Ca2MnVO6 (I4/mmm)

The starting structure is that of Ba2FeMoO6 (P42/mnm), with Fe replaced by Mn, Mo replaced by V, and Ba replaced by Ca.

Method
VASP relaxed the atoms and the lattice in PBE+U, with PBE PAW potentials (O, Ca_pv, V_pv, Mn_pv), a 520 eV cutoff, Gaussian smearing of 0.05 eV, U = 3.25 eV on V d, U = 3.9 eV on Mn d and 4×4×3 k-points along the computed cell's own vectors. r2SCAN was run once at that geometry, with no U, from the same starting spins. The spins are collinear and spin–orbit coupling is left out, so no moment has an orbital part. An atom's moment is the part within a sphere round it, so the atoms' moments needn't add up to the cell's. In a test, such moments on V to Ni lay typically 0.2 to 0.4 μB from measured ordered moments. In a test, a search of spin orders like the one below ended with antiparallel spins for three in four known antiferromagnets, and with parallel ones for seven in eight ferromagnets.

Computing times, on virtual CPUs of a shared server
Method | k-points | Work | Runs | Total CPU time
PBE+U (VASP) | 4×4×3 | 1 cell of 20 atoms, relaxed | 6 | 3 h
r2SCAN (VASP) | 4×4×3 | 1 cell of 20 atoms, fixed geometry | 1 | 16 min
A total includes any relaxation, mostly from another method's geometry, and further runs for band edges, spin states, other properties or references, whose cells and meshes can differ.

A machine-learned potential finds that the relaxed structure, once disturbed, distorts and gains about 77 meV per atom or more. In a metal, r2SCAN tends to overstate moments. The PBE+U formation energy is against the pure elements, each relaxed by the same method but with no U on V or Mn. It includes the fitted corrections of Wang et al. (2021) that the Materials Project uses: −0.687 eV for each O, −1.700 eV for each V and −1.668 eV for each Mn. In a test on known compounds, such values lay typically 0.05 eV per atom from measured enthalpies, and over 0.18 in one case of ten. It doesn't show whether the crystal is stable against other compounds.

Structure
The crystal is tetragonal (I4/mmm). Its 20-atom cell in POSCAR format:
Ca2MnVO6
1.0
5.5104 0 0
0 5.5104 0
0 0 7.5406
O Ca V Mn
12 4 2 2
Direct
0.5 0.5 0.2493
0 0 0.7493
0 0 0.2507
0.5 0.5 0.7507
0.7406 0.2594 0.5
0.2406 0.7594 0
0.2594 0.2594 0.5
0.7594 0.7594 0
0.2594 0.7406 0.5
0.7594 0.2406 0
0.7406 0.7406 0.5
0.2406 0.2406 0
0.5 0 0.25
0 0.5 0.75
0 0.5 0.25
0.5 0 0.75
0 0 0
0.5 0.5 0.5
0.5 0.5 0
0 0 0.5

Spin moments in μB, in the same order of atoms:
PBE+U: −0.02 0.02 0.02 −0.02 0.00 0.00 0.00 0.00 0.00 0.00 0.00 0.00 0.00 0.00 0.00 0.00 0.13 −0.13 3.71 −3.71
r2SCAN: 0.00 0.00 0.00 0.00 −0.01 0.01 −0.01 0.01 −0.01 0.01 −0.01 0.01 0.00 0.00 0.00 0.00 0.06 −0.06 3.48 −3.48

Results
Net spin moment of the 20-atom cell: PBE+U gives 0.00 μB, r2SCAN gives 0.00 μB
Formation energy: PBE+U gives −2.673 eV/atom
Volume: PBE+U gives 11.45 Å³ per atom

In PBE+U the state given has antiparallel spins that cancel, and no gap or one of under 0.1 eV. Its spins started with sizes of 5 μB on Mn. The crystal was first relaxed from a start with parallel spins, and one other pattern of signs was then tried at that geometry. That lay 3 meV per atom of Mn below the first state, so it was relaxed in its turn and is the one given. The first had parallel spins, with a net moment of 8.00 μB for this cell. So small a difference leaves the true order open. The relaxation kept the symmetry of the atoms and their starting spins. Any distortions of under 0.02 Å were then averaged out. The crystal started in the space group P42/mnm and ended in I4/mmm. That change may belong to this one state at 0 K, and need not be seen in a sample.